Computed properties of CdHg2Be2O5 (R3m)

This crystal was derived from MgHg2Zn2Te5 (R3m; itself made from ZnTe by substitution) by replacing Mg by Cd, then replacing Te by O, then replacing Zn by Be.

We optimised the atoms and lattice with plane-wave r2SCAN in our DFT code, keeping the symmetry. We then ran the hybrid HSE06 (our DFT code) on the result. For comparison we relaxed it with PBEsol (VASP).

Computing times, on virtual CPUs of a shared Intel Xeon server
Method | k-points | One run
r2SCAN (our DFT code) | 9×9×9 | 4.8 min on 1 CPU
r2SCAN (VASP) | 9×9×9 | not given
PBEsol (VASP) | 9×9×9 | not given
r2SCAN+rVV10 (our DFT code) | 9×9×9 | 2.7 min on 1 CPU
r2SCANh+SOC (our DFT code) | 5×5×5 | 9.3 min on 8 CPUs
HSE06 (our DFT code) | 9×9×9 | 3.7 min on 12 CPUs
One run is the wall time to compute the 10-atom cell from scratch, at fixed geometry with those k-points, plus any analysis of its bands, orbitals and charges, which differs between methods.

A machine-learned potential finds that this structure, once disturbed, distorts and gains at least 178 meV per atom. Spin-orbit coupling is left out of the properties listed below, though the crystal holds Hg.

Property | Method and value
Band gap (eV) | r2SCAN gives 0.15, HSE06 gives 0.99, PBEsol gives 0.00
Formation energy (eV/atom) | r2SCAN gives −1.223, PBEsol gives −1.159
Volume per atom (Å³) | r2SCAN gives 12.11, PBEsol gives 12.07
Harmonic-mean electron mass (m_e) | HSE06 gives 0.216

The r2SCAN gap is so narrow that the bands may be crossed or inverted.

At 0 K, the machine-learned potential CHGNet 0.3.0 finds it unstable, with imaginary vibration at the zone centre (down to 69i cm⁻¹).

The crystal is trigonal (R3m). Its primitive cell in JSON:
{"lattice_angstrom": [[-3.1094, 0.0, 0.0], [1.5547, -2.6928, 0.0], [1.5547, 0.8976, 14.4576]], "species": ["Cd", "Be", "Be", "O", "O", "O", "O", "O", "Hg", "Hg"], "fractional": [[0.5929, 0.2964, 0.8893], [0.8004, 0.9002, 0.7006], [0.2096, 0.1048, 0.3145], [0.8709, 0.9354, 0.8063], [0.1093, 0.5546, 0.6639], [0.2803, 0.1402, 0.4205], [0.5188, 0.7594, 0.2782], [0.6888, 0.3444, 0.0333], [0.0099, 0.5049, 0.5148], [0.4191, 0.7095, 0.1286]]}